Na3Mg2BiO6 (C2/m)

The starting structure is a calculated one from the Materials Cloud three-dimensional crystals database, as copied in the data set Massive Atomic Diversity.

Method
The geometry is from r2SCAN (our DFT code, 500 eV cutoff) under symmetry constraints. Values from the hybrid HSE06 (our DFT code), PBEsol (our DFT code) and the hybrid HISS+SOC (our DFT code) follow a separate relaxation.

Computing times, on virtual CPUs of a shared AMD EPYC server
Method | k-points | One run
r2SCAN (our DFT code) | 7×7×6 | 1.8 min on 1 CPU
r2SCAN (VASP) | 7×7×6 | not given
PBEsol (our DFT code) | 7×7×6 | 68 s on 1 CPU
r2SCAN-L (VASP) | 7×7×6 | not given
r2SCAN (our DFT code, second run) | 7×7×6 | 40 s on 1 CPU
HSE06 (our DFT code) | 7×7×6 | 65 s on 6 CPUs
HISS+SOC (our DFT code) | 7×7×6 | 2.9 min on 16 CPUs
One run is the wall time to compute the 12-atom cell from scratch, at fixed geometry with those k-points, plus any analysis of its bands, orbitals and charges, which differs between methods.

HISS is a doubly range-separated hybrid on PBE, with exact exchange only at middle range.

Properties
Property | Method and value
Band gap (eV) | r2SCAN gives 2.62, HSE06 gives 3.71, PBEsol gives 2.04, HISS+SOC gives 4.75
Formation energy (eV/atom) | r2SCAN gives −2.022, HSE06 gives −1.844, PBEsol gives −1.879
Volume per atom (Å³) | r2SCAN gives 11.50, HSE06 gives 11.50, PBEsol gives 11.60, HISS+SOC gives 11.32
Bulk modulus (GPa) | PBEsol gives 93
Harmonic-mean electron mass (m_e) | r2SCAN gives 0.465, PBEsol gives 0.399
Shear modulus (GPa) | PBEsol gives 63
Debye temperature from elasticity (K) | PBEsol gives 515
Highest TO phonon at Γ (cm⁻¹) | HSE06 gives 589, PBEsol gives 548

In r2SCAN the gap is indirect; the valence edge is mainly O p.

Stability
At 0 K, PBEsol finds no imaginary vibration at the zone centre.

Structure
data_Na3Mg2BiO6
_symmetry_space_group_name_H-M 'C2/m'
_symmetry_Int_Tables_number 12
_cell_length_a 5.426
_cell_length_b 9.402
_cell_length_c 5.7
_cell_angle_alpha 90
_cell_angle_beta 108.42
_cell_angle_gamma 90
loop_
_atom_site_label
_atom_site_fract_x
_atom_site_fract_y
_atom_site_fract_z
O1 0.2394 0 0.7088
O2 0.2654 0.1652 0.2916
Na1 0 0 0
Na2 0 0.3278 0
Mg1 0 0.1664 0.5
Bi1 0 0.5 0.5

Na has 6 O at 2.38 to 2.43 Å; Mg has 6 O at 2.14 Å; Bi has 6 O at 2.12 Å.